Relaxed structures: CaH2

The crystal structure of CaH2 was changed from rutile to Pnma, fluorite, Pa-3 or Pbcn. The composition was held, and the atoms and the lattice relaxed within each structure's symmetry.

CaH2 (P42/mnm), unstable to distortion according to a learned potential, relaxed in LDA (SIESTA):
{"group": "P4_2/mnm", "cell": {"a": 4.919, "c": 3.61}, "sites": [["Ca", "2a", 0, 0, 0], ["H", "4f", 0.1861, 0.8139, 0.5]]}
